Relaxed structures: ZnSe

A uniaxial stress strained ZnSe along [111]. Positive strain is tensile. The atoms and the rest of the lattice relaxed, so that the only stress is the imposed one.

ZnSe (F-43m), -2% uniaxial strain along [111], relaxed in PBEsol (VASP):
{"group": "R3m", "cell": {"a": 4.008, "c": 9.57}, "sites": [["Se", "3a", 0, 0, 0.7484], ["Zn", "3a", 0, 0, 0.0016]]}

ZnSe (F-43m), -1% uniaxial strain along [111], relaxed in PBEsol (VASP):
{"group": "R3m", "cell": {"a": 3.997, "c": 9.668}, "sites": [["Se", "3a", 0, 0, 0.7492], ["Zn", "3a", 0, 0, 0.0008]]}

ZnSe (F-43m), +1% uniaxial strain along [111], relaxed in PBEsol (VASP):
{"group": "R3m", "cell": {"a": 3.977, "c": 9.863}, "sites": [["Se", "3a", 0, 0, 0.2493], ["Zn", "3a", 0, 0, 0.0007]]}

ZnSe (F-43m), +2% uniaxial strain along [111], relaxed in PBEsol (VASP):
{"group": "R3m", "cell": {"a": 3.968, "c": 9.961}, "sites": [["Se", "3a", 0, 0, 0.7514], ["Zn", "3a", 0, 0, 0.9986]]}

ZnSe (F-43m), +2% uniaxial strain along [111], other dimensions held, relaxed in PBEsol (VASP):
{"group": "R3m", "cell": {"a": 3.987, "c": 9.961}, "sites": [["Se", "3a", 0, 0, 0.7511], ["Zn", "3a", 0, 0, 0.9989]]}
